Relaxed structures: Y13PbAs7Sb7

A second Pb atom was put on Y sites at different distances from the first, in Pb-doped Y2AsSb. All runs used one cell of 28 atoms, in which the atoms and the lattice relaxed.

Y13PbAs7Sb7 (R3), relaxed in r2SCAN:
{"group": "R3", "cell": {"a": 11.257, "c": 21.105}, "sites": [["As", "3a", 0, 0, 0.4992], ["As", "9b", 0.0503, 0.8015, 0.1645], ["As", "9b", 0.1417, 0.43, 0.5002], ["Pb", "3a", 0, 0, 0.2475], ["Sb", "3a", 0, 0, 0.0007], ["Sb", "9b", 0.0469, 0.8097, 0.6665], ["Sb", "9b", 0.1375, 0.42, 0.0011], ["Y", "3a", 0, 0, 0.7558], ["Y", "9b", 0.046, 0.8083, 0.9106], ["Y", "9b", 0.0503, 0.8132, 0.421], ["Y", "9b", 0.1435, 0.4284, 0.2439], ["Y", "9b", 0.1468, 0.4304, 0.7579]]}

Y13PbAs7Sb7 (R3), relaxed in PBEsol:
{"group": "R3", "cell": {"a": 11.092, "c": 20.852}, "sites": [["As", "3a", 0, 0, 0.4993], ["As", "9b", 0.0504, 0.8018, 0.1646], ["As", "9b", 0.1416, 0.4298, 0.5002], ["Pb", "3a", 0, 0, 0.2458], ["Sb", "3a", 0, 0, 0.0008], ["Sb", "9b", 0.0468, 0.8095, 0.6666], ["Sb", "9b", 0.1379, 0.4202, 0.001], ["Y", "3a", 0, 0, 0.7561], ["Y", "9b", 0.0458, 0.8086, 0.9104], ["Y", "9b", 0.0509, 0.8137, 0.4213], ["Y", "9b", 0.1435, 0.4289, 0.2438], ["Y", "9b", 0.1469, 0.4302, 0.7581]]}

Y12Pb2As7Sb7 (P-1), close pair, relaxed in r2SCAN:
{"group": "P-1", "cell": {"a": 9.598, "b": 9.622, "c": 9.642, "alpha": 71.77, "beta": 71.71, "gamma": 71.71}, "sites": [["As", "1g", 0, 0.5, 0.5], ["As", "2i", 0.1574, 0.7678, 0.0762], ["As", "2i", 0.2885, 0.0734, 0.6312], ["As", "2i", 0.4292, 0.3535, 0.2148], ["Pb", "2i", 0.1678, 0.1057, 0.9606], ["Sb", "1d", 0.5, 0, 0], ["Sb", "2i", 0.0667, 0.1401, 0.296], ["Sb", "2i", 0.2115, 0.4394, 0.8526], ["Sb", "2i", 0.3586, 0.7133, 0.4284], ["Y", "2i", 0.031, 0.8133, 0.3796], ["Y", "2i", 0.1148, 0.4649, 0.186], ["Y", "2i", 0.2561, 0.7632, 0.757], ["Y", "2i", 0.3158, 0.3861, 0.529], ["Y", "2i", 0.4006, 0.0402, 0.3251], ["Y", "2i", 0.4634, 0.6688, 0.1026]]}

Y12Pb2As7Sb7 (P-1), close pair, relaxed in PBEsol:
{"group": "P-1", "cell": {"a": 9.477, "b": 9.498, "c": 9.522, "alpha": 71.66, "beta": 71.53, "gamma": 71.59}, "sites": [["As", "1g", 0, 0.5, 0.5], ["As", "2i", 0.1583, 0.7677, 0.0755], ["As", "2i", 0.2883, 0.0737, 0.6313], ["As", "2i", 0.4295, 0.3536, 0.2148], ["Pb", "2i", 0.1669, 0.1051, 0.9586], ["Sb", "1d", 0.5, 0, 0], ["Sb", "2i", 0.0667, 0.1395, 0.2965], ["Sb", "2i", 0.2102, 0.4399, 0.8529], ["Sb", "2i", 0.3587, 0.7137, 0.4279], ["Y", "2i", 0.031, 0.8127, 0.3789], ["Y", "2i", 0.1154, 0.4641, 0.187], ["Y", "2i", 0.2566, 0.7635, 0.7562], ["Y", "2i", 0.3158, 0.3867, 0.5285], ["Y", "2i", 0.401, 0.0406, 0.3248], ["Y", "2i", 0.4643, 0.668, 0.1024]]}

Y12Pb2As7Sb7 (R-3), far pair, relaxed in r2SCAN:
{"group": "R-3", "cell": {"a": 11.259, "c": 21.353}, "sites": [["As", "3b", 0, 0, 0.5], ["As", "18f", 0.0474, 0.2476, 0.164], ["Pb", "6c", 0, 0, 0.2473], ["Sb", "3a", 0, 0, 0], ["Sb", "18f", 0.0498, 0.2464, 0.6652], ["Y", "18f", 0.0485, 0.2359, 0.9079], ["Y", "18f", 0.0513, 0.2374, 0.422]]}

Y12Pb2As7Sb7 (R-3), far pair, relaxed in PBEsol:
{"group": "R-3", "cell": {"a": 11.098, "c": 21.113}, "sites": [["As", "3b", 0, 0, 0.5], ["As", "18f", 0.0475, 0.2477, 0.1641], ["Pb", "6c", 0, 0, 0.246], ["Sb", "3a", 0, 0, 0], ["Sb", "18f", 0.0499, 0.2467, 0.6653], ["Y", "18f", 0.0485, 0.2354, 0.9078], ["Y", "18f", 0.0514, 0.2369, 0.4219]]}
